Relaxed structures: Ni4GeSi3

In Ni4GeSi3, a fraction x of the Ni atoms was replaced by Co. Every composition used one cell of 16 atoms with 8 of these sites, and the atoms and the lattice relaxed.

Ni4GeSi3 (Amm2), relaxed in PBEsol (VASP):
{"group": "Amm2", "cell": {"a": 3.284, "b": 6.049, "c": 9.419}, "sites": [["Ge", "2b", 0.5, 0, 0.9194], ["Ni", "2b", 0.5, 0, 0.1724], ["Ni", "2b", 0.5, 0, 0.6693], ["Ni", "4d", 0, 0.236, 0.3277], ["Si", "2b", 0.5, 0, 0.422], ["Si", "4d", 0, 0.2466, 0.5807]]}

Co2Ni2GeSi3 (Amm2), spin-polarized, relaxed in PBEsol (VASP):
{"group": "Amm2", "cell": {"a": 3.297, "b": 5.878, "c": 9.469}, "sites": [["Co", "2a", 0, 0, 0.1696], ["Co", "2a", 0, 0, 0.6672], ["Ge", "2a", 0, 0, 0.9178], ["Ni", "4e", 0.5, 0.2339, 0.3295], ["Si", "2a", 0, 0, 0.4222], ["Si", "4e", 0.5, 0.2476, 0.5821]]}

Co3NiGeSi3 (Amm2), spin-polarized, relaxed in PBEsol (VASP):
{"group": "Amm2", "cell": {"a": 2.873, "b": 6.655, "c": 9.523}, "sites": [["Co", "2a", 0, 0, 0.6684], ["Co", "4e", 0.5, 0.2326, 0.3306], ["Ge", "2a", 0, 0, 0.9153], ["Ni", "2a", 0, 0, 0.1672], ["Si", "2a", 0, 0, 0.4247], ["Si", "4e", 0.5, 0.2437, 0.5815]]}

Co4GeSi3 (Amm2), spin-polarized, relaxed in PBEsol (VASP):
{"group": "Amm2", "cell": {"a": 3.405, "b": 5.545, "c": 9.545}, "sites": [["Co", "2a", 0, 0, 0.1693], ["Co", "2a", 0, 0, 0.6653], ["Co", "4e", 0.5, 0.2345, 0.3313], ["Ge", "2a", 0, 0, 0.9172], ["Si", "2a", 0, 0, 0.421], ["Si", "4e", 0.5, 0.2477, 0.5823]]}
